Relaxed structures: W2Ag2CuAl3

Superlattices of W2Ag2CuAl3 and Mo2Ag2CuAl3 were built with (100) interfaces. Each has n planes of W and then n of Mo, and n was varied. Each stands free: its atoms and lattice relaxed, so the two kinds of layer share one in-plane lattice. The two pure crystals are given unstrained, in the same structure.

W2Ag2CuAl3 (P4mm), relaxed in PBEsol:
{"group": "P4mm", "cell": {"a": 3.789, "c": 8.345}, "sites": [["Ag", "2c", 0, 0.5, 0.743], ["Al", "1b", 0.5, 0.5, 0.9946], ["Al", "2c", 0, 0.5, 0.2597], ["Cu", "1a", 0, 0, 0.503], ["W", "1a", 0, 0, 0.009], ["W", "1b", 0.5, 0.5, 0.4879]]}

W2Ag2CuAl3 (P4mm), relaxed in HSE06:
{"group": "P4mm", "cell": {"a": 3.804, "c": 8.415}, "sites": [["Ag", "2c", 0, 0.5, 0.7423], ["Al", "1b", 0.5, 0.5, 0.9994], ["Al", "2c", 0, 0.5, 0.26], ["Cu", "1a", 0, 0, 0.5025], ["W", "1a", 0, 0, 0.0093], ["W", "1b", 0.5, 0.5, 0.4842]]}

MoWAg2CuAl3 (P4mm), 1 + 1 superlattice, relaxed in PBEsol:
{"group": "P4mm", "cell": {"a": 3.787, "c": 8.346}, "sites": [["Ag", "2c", 0, 0.5, 0.7428], ["Al", "1b", 0.5, 0.5, 0.996], ["Al", "2c", 0, 0.5, 0.2602], ["Cu", "1a", 0, 0, 0.501], ["Mo", "1a", 0, 0, 0.0083], ["W", "1b", 0.5, 0.5, 0.4886]]}

MoWAg2CuAl3 (P4mm), 1 + 1 superlattice, relaxed in HSE06:
{"group": "P4mm", "cell": {"a": 3.804, "c": 8.409}, "sites": [["Ag", "2c", 0, 0.5, 0.7421], ["Al", "1b", 0.5, 0.5, 0.0007], ["Al", "2c", 0, 0.5, 0.2603], ["Cu", "1a", 0, 0, 0.5008], ["Mo", "1a", 0, 0, 0.0088], ["W", "1b", 0.5, 0.5, 0.4849]]}

MoWAg2CuAl3 (Pm), 2 + 2 superlattice, relaxed in PBEsol:
{"group": "Pm", "cell": {"a": 7.593, "b": 3.793, "c": 8.311, "beta": 90.0}, "sites": [["Ag", "1a", 0.2501, 0, 0.7434], ["Ag", "1a", 0.7499, 0, 0.7423], ["Ag", "1b", 0, 0.5, 0.7414], ["Ag", "1b", 0.5, 0.5, 0.7438], ["Al", "1a", 0.2508, 0, 0.2595], ["Al", "1a", 0.7491, 0, 0.2617], ["Al", "1b", 0.2488, 0.5, 0.9959], ["Al", "1b", 0.5003, 0.5, 0.2601], ["Al", "1b", 0.7513, 0.5, 0.9962], ["Al", "1b", 0.9997, 0.5, 0.2614], ["Cu", "1a", 0.0025, 0, 0.5], ["Cu", "1a", 0.4975, 0, 0.502], ["Mo", "1a", 0.9999, 0, 0.0073], ["Mo", "1b", 0.7488, 0.5, 0.4878], ["W", "1a", 0.5002, 0, 0.0084], ["W", "1b", 0.2512, 0.5, 0.4889]]}

MoWAg2CuAl3 (Pm), 2 + 2 superlattice, relaxed in HSE06:
{"group": "Pm", "cell": {"a": 7.629, "b": 3.807, "c": 8.376, "beta": 90.0}, "sites": [["Ag", "1a", 0.2502, 0, 0.7425], ["Ag", "1a", 0.7498, 0, 0.7416], ["Ag", "1b", 0, 0.5, 0.741], ["Ag", "1b", 0.5, 0.5, 0.7428], ["Al", "1a", 0.2507, 0, 0.2595], ["Al", "1a", 0.7492, 0, 0.2617], ["Al", "1b", 0.2486, 0.5, 0.0011], ["Al", "1b", 0.5005, 0.5, 0.2606], ["Al", "1b", 0.7515, 0.5, 0.0019], ["Al", "1b", 0.9996, 0.5, 0.2614], ["Cu", "1a", 0.0019, 0, 0.4994], ["Cu", "1a", 0.4981, 0, 0.5011], ["Mo", "1a", 0.0002, 0, 0.0079], ["Mo", "1b", 0.749, 0.5, 0.4838], ["W", "1a", 0.5, 0, 0.0086], ["W", "1b", 0.2508, 0.5, 0.4853]]}

Mo2Ag2CuAl3 (P4mm), relaxed in PBEsol:
{"group": "P4mm", "cell": {"a": 3.796, "c": 8.296}, "sites": [["Ag", "2c", 0, 0.5, 0.7425], ["Al", "1b", 0.5, 0.5, 0.998], ["Al", "2c", 0, 0.5, 0.2614], ["Cu", "1a", 0, 0, 0.4991], ["Mo", "1a", 0, 0, 0.0069], ["Mo", "1b", 0.5, 0.5, 0.4883]]}

Mo2Ag2CuAl3 (P4mm), relaxed in HSE06:
{"group": "P4mm", "cell": {"a": 3.815, "c": 8.35}, "sites": [["Ag", "2c", 0, 0.5, 0.7418], ["Al", "1b", 0.5, 0.5, 0.0033], ["Al", "2c", 0, 0.5, 0.2614], ["Cu", "1a", 0, 0, 0.4981], ["Mo", "1a", 0, 0, 0.0075], ["Mo", "1b", 0.5, 0.5, 0.4847]]}
